Relaxed structures: La4Zn3Ga

In La4Zn3Ga, one La atom in 16 (next to 1 Ga and 7 Zn) was replaced by Y or Ce. All runs used one cell of 32 atoms, in which the atoms and the lattice relaxed.

La4Zn3Ga (R-3m), relaxed in r2SCAN+D3(BJ):
{"group": "R-3m", "cell": {"a": 5.273, "c": 25.874}, "sites": [["Ga", "3b", 0, 0, 0.5], ["La", "6c", 0, 0, 0.1248], ["La", "6c", 0, 0, 0.3748], ["Zn", "3a", 0, 0, 0], ["Zn", "6c", 0, 0, 0.2513]]}

La4Zn3Ga (R-3m), relaxed in HSE12s:
{"group": "R-3m", "cell": {"a": 5.359, "c": 26.301}, "sites": [["Ga", "3b", 0, 0, 0.5], ["La", "6c", 0, 0, 0.1254], ["La", "6c", 0, 0, 0.3754], ["Zn", "3a", 0, 0, 0], ["Zn", "6c", 0, 0, 0.2518]]}

Y substituting for La (next to 1 Ga and 7 Zn) in La4Zn3Ga (R-3m), 1 in 16, relaxed in r2SCAN:
{"group": "R3m", "cell": {"a": 10.591, "c": 25.992}, "sites": [["Ga", "3a", 0, 0, 0.0011], ["Ga", "9b", 0.1683, 0.3367, 0.3339], ["La", "3a", 0, 0, 0.3742], ["La", "3a", 0, 0, 0.624], ["La", "3a", 0, 0, 0.8741], ["La", "9b", 0.167, 0.334, 0.2087], ["La", "9b", 0.167, 0.3341, 0.4587], ["La", "9b", 0.1673, 0.3345, 0.7088], ["La", "9b", 0.1685, 0.3369, 0.9586], ["Y", "3a", 0, 0, 0.1236], ["Zn", "3a", 0, 0, 0.2421], ["Zn", "3a", 0, 0, 0.4988], ["Zn", "3a", 0, 0, 0.7493], ["Zn", "9b", 0.007, 0.5035, 0.7534], ["Zn", "9b", 0.1672, 0.3343, 0.5829], ["Zn", "9b", 0.1728, 0.3457, 0.8326]]}

Y substituting for La (next to 1 Ga and 7 Zn) in La4Zn3Ga (R-3m), 1 in 16, relaxed in PBEsol:
{"group": "R3m", "cell": {"a": 10.415, "c": 25.53}, "sites": [["Ga", "3a", 0, 0, 0.9983], ["Ga", "9b", 0.0016, 0.5008, 0.9997], ["La", "3a", 0, 0, 0.1254], ["La", "3a", 0, 0, 0.3756], ["La", "3a", 0, 0, 0.6251], ["La", "9b", 0.0003, 0.5001, 0.8745], ["La", "9b", 0.0005, 0.5002, 0.6245], ["La", "9b", 0.0006, 0.5003, 0.1252], ["La", "9b", 0.0018, 0.5009, 0.3752], ["Y", "3a", 0, 0, 0.8755], ["Zn", "3a", 0, 0, 0.2502], ["Zn", "3a", 0, 0, 0.5006], ["Zn", "3a", 0, 0, 0.7551], ["Zn", "9b", 0.0002, 0.5001, 0.7501], ["Zn", "9b", 0.0096, 0.5048, 0.5009], ["Zn", "9b", 0.1703, 0.3406, 0.5813]]}

Y substituting for La (next to 1 Ga and 7 Zn) in La4Zn3Ga (R-3m), 1 in 16, relaxed in r2SCAN+D3(BJ):
{"group": "R3m", "cell": {"a": 10.508, "c": 25.799}, "sites": [["Ga", "3a", 0, 0, 0.4988], ["Ga", "9b", 0.1697, 0.3395, 0.8348], ["La", "3a", 0, 0, 0.1221], ["La", "3a", 0, 0, 0.3723], ["La", "3a", 0, 0, 0.873], ["La", "9b", 0.1679, 0.3357, 0.7093], ["La", "9b", 0.1681, 0.3362, 0.9595], ["La", "9b", 0.1682, 0.3364, 0.2093], ["La", "9b", 0.1697, 0.3395, 0.4588], ["Y", "3a", 0, 0, 0.6223], ["Zn", "3a", 0, 0, 0.2465], ["Zn", "3a", 0, 0, 0.74], ["Zn", "3a", 0, 0, 0.9962], ["Zn", "9b", 0.0036, 0.5018, 0.2538], ["Zn", "9b", 0.1692, 0.3384, 0.0841], ["Zn", "9b", 0.1744, 0.3487, 0.3332]]}

Y substituting for La (next to 1 Ga and 7 Zn) in La4Zn3Ga (R-3m), 1 in 16, relaxed in HSE12s:
{"group": "R3m", "cell": {"a": 10.689, "c": 26.226}, "sites": [["Ga", "3a", 0, 0, 0.9977], ["Ga", "9b", 0.0021, 0.501, 0], ["La", "3a", 0, 0, 0.1243], ["La", "3a", 0, 0, 0.3745], ["La", "3a", 0, 0, 0.6255], ["La", "9b", 0.0017, 0.5008, 0.6249], ["La", "9b", 0.0017, 0.5009, 0.3745], ["La", "9b", 0.1669, 0.3338, 0.209], ["La", "9b", 0.1675, 0.335, 0.4583], ["Y", "3a", 0, 0, 0.8758], ["Zn", "3a", 0, 0, 0.2489], ["Zn", "3a", 0, 0, 0.4995], ["Zn", "3a", 0, 0, 0.7554], ["Zn", "9b", 0.0083, 0.5042, 0.501], ["Zn", "9b", 0.1677, 0.3354, 0.0847], ["Zn", "9b", 0.1703, 0.3406, 0.5804]]}

Y substituting for La (next to 1 Ga and 7 Zn) in La4Zn3Ga (R-3m), 1 in 16, relaxed in HSE06:
{"group": "R3m", "cell": {"a": 10.647, "c": 26.123}, "sites": [["Ga", "3a", 0, 0, 0.0021], ["Ga", "9b", 0.1678, 0.3356, 0.3333], ["La", "3a", 0, 0, 0.3745], ["La", "3a", 0, 0, 0.6254], ["La", "3a", 0, 0, 0.8755], ["La", "9b", 0.0003, 0.5002, 0.1245], ["La", "9b", 0.0012, 0.5006, 0.8751], ["La", "9b", 0.1674, 0.3347, 0.7085], ["La", "9b", 0.1677, 0.3354, 0.9588], ["Y", "3a", 0, 0, 0.1242], ["Zn", "3a", 0, 0, 0.2443], ["Zn", "3a", 0, 0, 0.5003], ["Zn", "3a", 0, 0, 0.7509], ["Zn", "9b", 0.0019, 0.5009, 0.2487], ["Zn", "9b", 0.0071, 0.5036, 0.753], ["Zn", "9b", 0.1711, 0.3421, 0.8323]]}
